Relaxed structures: CsSrN9

In CsSrN9, one N atom in 36 (site 2 of 5) was replaced by C or S. All runs used one cell of 44 atoms, in which the atoms and the lattice relaxed.

CsSrN9 (C2/c), relaxed in HSE06:
{"group": "C2/c", "cell": {"a": 9.341, "b": 10.248, "c": 9.073, "beta": 119.43}, "sites": [["Cs", "4e", 0, 0.2882, 0.75], ["N", "4a", 0, 0, 0], ["N", "8f", 0.0543, 0.1034, 0.0491], ["N", "8f", 0.1688, 0.4186, 0.1487], ["N", "8f", 0.1929, 0.4821, 0.6029], ["N", "8f", 0.2165, 0.3816, 0.5574], ["Sr", "4e", 0, 0.2612, 0.25]]}

CsSrN9 (C2/c), relaxed in HISS:
{"group": "C2/c", "cell": {"a": 9.227, "b": 10.207, "c": 9.003, "beta": 119.65}, "sites": [["Cs", "4e", 0, 0.2899, 0.75], ["N", "4a", 0, 0, 0], ["N", "8f", 0.0561, 0.1028, 0.0486], ["N", "8f", 0.169, 0.4191, 0.1482], ["N", "8f", 0.1935, 0.4822, 0.6025], ["N", "8f", 0.2172, 0.3822, 0.5569], ["Sr", "4e", 0, 0.2615, 0.25]]}

C substituting for N (site 2 of 5) in CsSrN9 (C2/c), 1 in 36, spin-polarized, relaxed in HSE06:
44
Lattice="-9.361 0.017 -0.0694 0.1323 -5.1251 7.9079 0.1135 5.1641 7.9341" pbc="T T T"
N -3.314 -0.171 0.764
N -7.811 0.809 2.691
N -8.271 -0.189 3.068
N -8.725 -1.201 3.442
N -2.561 -1.029 3.531
N -2.278 0.025 3.942
N -1.996 1.078 4.353
N -5.188 1.26 4.379
N -5.643 0.25 4.756
N -6.104 -0.747 5.135
Cs -3.432 -2.899 5.885
Sr -8.121 -2.392 5.906
Cs -8.135 2.188 5.905
Sr -3.417 2.718 5.913
N -5.442 4.351 6.702
N -0.797 -0.807 6.77
N -1.229 0.214 7.119
N -6.294 -3.89 7.374
N -0.13 -4.069 7.546
N -4.846 1.119 7.507
N -1.653 1.248 7.465
N -4.562 0.051 7.879
N -9.229 5.17 7.877
N -4.277 -1.016 8.249
N -8.949 4.103 8.253
N -7.48 -1.183 8.363
N -2.782 3.957 8.354
N -7.921 -0.158 8.718
N -3.608 -4.272 9.02
N -8.372 0.852 9.073
Sr -5.649 -2.681 9.811
Cs -5.677 3.046 9.846
Cs -1.016 -2.181 9.894
Sr -1.024 2.489 9.912
N -3.07 0.872 10.675
N -3.484 -0.157 11.021
N -7.094 -1.181 11.431
N -3.89 -1.199 11.364
N -6.848 -0.055 11.806
C -6.615 1.064 12.186
N -0.451 1.296 12.368
N -0.845 0.248 12.709
N -1.246 -0.787 13.052
N -5.749 0.243 14.962

C substituting for N (site 2 of 5) in CsSrN9 (C2/c), 1 in 36, spin-polarized, relaxed in PBEsol:
44
Lattice="-9.1063 0.0236 -0.0102 0.0837 -5.112 7.7296 0.0578 5.1269 7.7398" pbc="T T T"
N -3.198 -0.149 0.752
N -7.647 0.85 2.676
N -8.098 -0.163 3.063
N -8.543 -1.19 3.444
N -2.572 -1.043 3.466
N -2.244 0.017 3.863
N -1.917 1.078 4.259
N -5.042 1.246 4.279
N -5.494 0.225 4.67
N -5.95 -0.781 5.067
Cs -3.393 -2.939 5.759
Sr -7.935 -2.39 5.819
Cs -7.95 2.136 5.807
Sr -3.36 2.697 5.793
N -0.838 -0.851 6.612
N -5.371 4.275 6.567
N -1.264 0.183 6.971
N -6.201 -3.883 7.258
N -1.68 1.232 7.324
N -0.221 -4.05 7.378
N -4.809 1.117 7.363
N -4.49 0.041 7.723
N -9.03 5.139 7.741
N -4.17 -1.036 8.08
N -2.729 3.927 8.141
N -8.708 4.065 8.106
N -7.305 -1.183 8.228
N -7.725 -0.131 8.568
N -3.535 -4.225 8.84
N -8.154 0.907 8.912
Sr -5.552 -2.683 9.625
Cs -1.044 -2.146 9.675
Sr -1.062 2.464 9.679
Cs -5.583 3.065 9.656
N -3.076 0.885 10.429
N -3.482 -0.155 10.791
N -3.879 -1.21 11.149
N -7.009 -1.194 11.211
N -6.735 -0.065 11.563
C -6.461 1.072 11.925
N -0.488 1.268 12.053
N -0.87 0.206 12.405
N -1.26 -0.843 12.763
N -5.719 0.196 14.651

C substituting for N (site 2 of 5) in CsSrN9 (C2/c), 1 in 36, spin-polarized, relaxed in r2SCAN:
44
Lattice="-9.1863 0.0133 0.0218 0.0513 -5.1011 7.8252 0.0367 5.1307 7.8452" pbc="T T T"
N -9.173 0.007 0.032
N -3.227 -0.142 0.785
N -7.742 0.849 2.732
N -8.19 -0.154 3.13
N -8.631 -1.174 3.522
N -2.604 -1.037 3.527
N -2.275 0.017 3.922
N -1.946 1.072 4.318
N -5.103 1.226 4.349
N -5.55 0.211 4.75
N -6.002 -0.786 5.155
Cs -3.425 -2.989 5.857
Sr -8.023 -2.398 5.919
Cs -8.033 2.091 5.914
Sr -3.41 2.691 5.884
N -0.873 -0.841 6.678
N -5.445 4.277 6.666
N -1.304 0.177 7.058
N -6.294 -3.908 7.403
N -1.725 1.211 7.431
N -0.263 -4.042 7.471
N -4.882 1.109 7.482
N -4.554 0.041 7.841
N -4.225 -1.027 8.198
N -8.809 4.072 8.243
N -7.382 -1.157 8.316
N -2.776 3.952 8.258
N -7.814 -0.126 8.688
N -3.599 -4.221 8.989
N -8.254 0.889 9.064
Sr -5.643 -2.667 9.767
Cs -1.086 -2.079 9.806
Sr -1.1 2.473 9.81
Cs -5.664 3.11 9.805
N -3.14 0.885 10.564
N -3.559 -0.139 10.942
N -3.97 -1.178 11.316
N -7.16 -1.167 11.363
N -6.838 -0.059 11.738
C -6.521 1.051 12.117
N -0.516 1.246 12.199
N -0.914 0.202 12.572
N -1.321 -0.826 12.952
N -5.829 0.191 14.873

C substituting for N (site 2 of 5) in CsSrN9 (C2/c), 1 in 36, spin-polarized, relaxed in HISS:
44
Lattice="-9.2473 0.0157 -0.0369 0.1031 -5.1036 7.8297 0.0858 5.1439 7.8565" pbc="T T T"
N -3.269 -0.169 0.767
N -7.729 0.797 2.694
N -8.186 -0.191 3.068
N -8.635 -1.196 3.44
N -2.556 -1.017 3.511
N -2.261 0.025 3.913
N -1.967 1.068 4.315
N -5.132 1.247 4.35
N -5.581 0.243 4.722
N -6.037 -0.746 5.095
Cs -3.402 -2.902 5.846
Sr -8.043 -2.38 5.877
Cs -8.058 2.158 5.873
Sr -3.397 2.71 5.867
N -0.817 -0.799 6.711
N -5.4 4.34 6.664
N -1.249 0.212 7.058
N -6.255 -3.879 7.324
N -1.67 1.235 7.403
N -0.173 -4.058 7.479
N -4.835 1.111 7.454
N -4.537 0.055 7.818
N -9.144 5.148 7.832
N -4.237 -1.001 8.179
N -8.85 4.091 8.198
N -7.406 -1.169 8.289
N -2.767 3.948 8.281
N -7.848 -0.157 8.648
N -3.593 -4.259 8.942
N -8.3 0.84 9.007
Sr -5.617 -2.667 9.735
Cs -1.026 -2.151 9.809
Sr -1.046 2.476 9.819
Cs -5.638 3.055 9.768
N -3.078 0.867 10.591
N -3.489 -0.154 10.93
N -7.083 -1.175 11.338
N -3.891 -1.189 11.27
N -6.807 -0.056 11.711
C -6.548 1.046 12.083
N -0.476 1.286 12.249
N -0.871 0.249 12.588
N -1.276 -0.774 12.929
N -5.737 0.243 14.839

S substituting for N (site 2 of 5) in CsSrN9 (C2/c), 1 in 36, spin-polarized, relaxed in HSE06:
44
Lattice="-9.4226 0.035 -0.0367 0.115 -5.1247 8.0311 0.0758 5.1442 8.0445" pbc="T T T"
N -3.306 -0.156 0.789
N -7.903 0.872 2.772
N -8.393 -0.113 3.155
N -8.876 -1.107 3.535
N -2.606 -1.049 3.588
N -2.328 -0.001 4.011
N -2.047 1.049 4.434
N -5.261 1.253 4.449
N -5.772 0.287 4.869
N -6.29 -0.659 5.297
Cs -3.42 -2.89 6.009
Cs -8.305 2.127 6.001
Sr -3.463 2.712 5.964
Sr -8.228 -2.362 6.094
N -0.84 -0.821 6.922
N -1.28 0.21 7.239
N -6.365 -3.933 7.602
N -4.897 1.149 7.603
N -1.703 1.252 7.551
N -0.13 -4.121 7.683
N -4.649 0.075 7.983
N -9.297 5.12 8.029
N -4.4 -1 8.356
N -9.003 4.054 8.403
N -2.798 3.96 8.488
N -7.582 -1.211 8.587
N -8.046 -0.189 8.922
N -3.634 -4.261 9.166
N -8.521 0.817 9.255
Cs -5.951 3.251 9.682
Sr -5.683 -2.695 9.955
Cs -1.068 -2.249 10.039
Sr -1.073 2.469 10.078
N -2.922 0.709 10.767
N -3.438 -0.26 11.134
N -3.941 -1.255 11.497
N -7.098 -1.161 11.638
N -7.182 -0.214 12.294
S -6.331 1.317 12.281
N -0.49 1.299 12.63
N -0.87 0.232 12.922
N -1.257 -0.826 13.211
N -5.284 -0.704 14.779
N -5.787 0.249 15.211

S substituting for N (site 2 of 5) in CsSrN9 (C2/c), 1 in 36, spin-polarized, relaxed in PBEsol:
44
Lattice="-9.1511 0.0215 0.0261 0.0519 -5.1019 7.8235 0.028 5.1213 7.8367" pbc="T T T"
N -3.18 -0.126 0.758
N -7.691 0.855 2.738
N -8.178 -0.133 3.15
N -2.617 -1.047 3.5
N -8.658 -1.135 3.556
N -2.291 0.008 3.913
N -1.964 1.062 4.326
N -5.089 1.221 4.337
N -5.561 0.215 4.745
N -6.04 -0.773 5.161
Sr -3.398 2.703 5.843
Cs -3.356 -2.901 5.885
Sr -8.029 -2.365 5.976
Cs -8.028 2.051 5.955
N -0.882 -0.841 6.743
N -1.315 0.201 7.076
N -6.267 -3.899 7.432
N -1.732 1.257 7.4
N -0.23 -4.076 7.493
N -4.878 1.161 7.451
N -4.576 0.08 7.818
N -9.075 5.097 7.891
N -4.273 -0.999 8.178
N -2.736 3.949 8.239
N -8.746 4.024 8.255
N -7.376 -1.204 8.372
N -7.844 -0.177 8.73
N -3.558 -4.195 8.944
N -8.325 0.831 9.089
Cs -5.739 3.3 9.56
Sr -5.597 -2.685 9.741
Cs -1.087 -2.175 9.807
Sr -1.101 2.461 9.827
N -2.974 0.772 10.526
N -3.466 -0.222 10.898
N -3.955 -1.237 11.266
N -7.103 -1.25 11.38
N -7.136 -0.246 11.985
S -6.23 1.236 11.963
N -0.547 1.303 12.28
N -0.916 0.221 12.583
N -1.29 -0.851 12.886
N -5.299 -0.771 14.434
N -5.769 0.22 14.853

S substituting for N (site 2 of 5) in CsSrN9 (C2/c), 1 in 36, spin-polarized, relaxed in r2SCAN:
44
Lattice="-9.2389 0.0198 0.0579 0.0245 -5.1077 7.9068 0.0023 5.1313 7.9229" pbc="T T T"
N -3.202 -0.112 0.78
N -7.785 0.863 2.783
N -8.272 -0.113 3.206
N -2.659 -1.037 3.547
N -8.754 -1.104 3.625
N -2.33 0.01 3.963
N -2.001 1.057 4.378
N -5.15 1.209 4.392
N -5.615 0.208 4.808
N -6.087 -0.773 5.231
Sr -3.449 2.705 5.921
Cs -3.404 -2.952 5.959
Sr -8.122 -2.373 6.061
Cs -8.106 2.011 6.066
N -5.438 4.331 6.706
N -0.915 -0.832 6.803
N -1.356 0.195 7.152
N -6.351 -3.933 7.542
N -1.779 1.237 7.495
N -0.262 -4.083 7.569
N -4.949 1.15 7.555
N -4.636 0.077 7.918
N -9.192 5.111 8.004
N -4.322 -0.995 8.274
N -2.782 3.985 8.331
N -8.864 4.044 8.37
N -7.458 -1.177 8.469
N -7.943 -0.172 8.85
N -3.61 -4.2 9.065
N -8.44 0.813 9.23
Cs -5.784 3.335 9.723
Sr -5.678 -2.681 9.857
Cs -1.135 -2.134 9.912
Sr -1.142 2.475 9.939
N -3.075 0.791 10.648
N -3.554 -0.2 11.027
N -4.031 -1.212 11.403
N -7.231 -1.259 11.527
S -6.368 1.219 12.106
N -7.267 -0.286 12.166
N -0.597 1.292 12.399
N -0.971 0.223 12.722
N -1.35 -0.834 13.047
N -5.881 0.205 15.039

S substituting for N (site 2 of 5) in CsSrN9 (C2/c), 1 in 36, spin-polarized, relaxed in HISS:
44
Lattice="-9.3104 0.0286 -0.0053 0.0838 -5.1042 7.9379 0.0519 5.1257 7.9525" pbc="T T T"
N -3.264 -0.156 0.784
N -7.819 0.853 2.77
N -8.306 -0.12 3.156
N -8.783 -1.105 3.54
N -2.596 -1.035 3.559
N -2.307 0.004 3.974
N -2.015 1.044 4.388
N -5.206 1.244 4.41
N -5.696 0.272 4.817
N -6.195 -0.681 5.228
Sr -3.438 2.706 5.911
Cs -3.395 -2.896 5.954
Sr -8.147 -2.358 6.043
Cs -8.213 2.088 5.97
N -0.855 -0.808 6.847
N -1.296 0.21 7.167
N -6.333 -3.918 7.526
N -4.889 1.138 7.537
N -1.718 1.241 7.482
N -0.18 -4.106 7.596
N -4.623 0.075 7.909
N -9.216 5.1 7.968
N -4.355 -0.988 8.273
N -8.91 4.045 8.334
N -2.784 3.95 8.393
N -7.51 -1.202 8.502
N -7.972 -0.19 8.837
N -3.623 -4.25 9.065
N -8.448 0.804 9.168
Cs -5.899 3.261 9.604
Sr -5.654 -2.685 9.862
Cs -1.097 -2.216 9.925
Sr -1.089 2.457 9.966
N -2.941 0.712 10.67
N -3.449 -0.253 11.028
N -3.942 -1.243 11.386
N -7.091 -1.174 11.543
S -6.295 1.275 12.139
N -7.144 -0.231 12.198
N -0.516 1.288 12.474
N -0.893 0.231 12.767
N -1.279 -0.815 13.059
N -5.271 -0.692 14.633
N -5.777 0.253 15.053
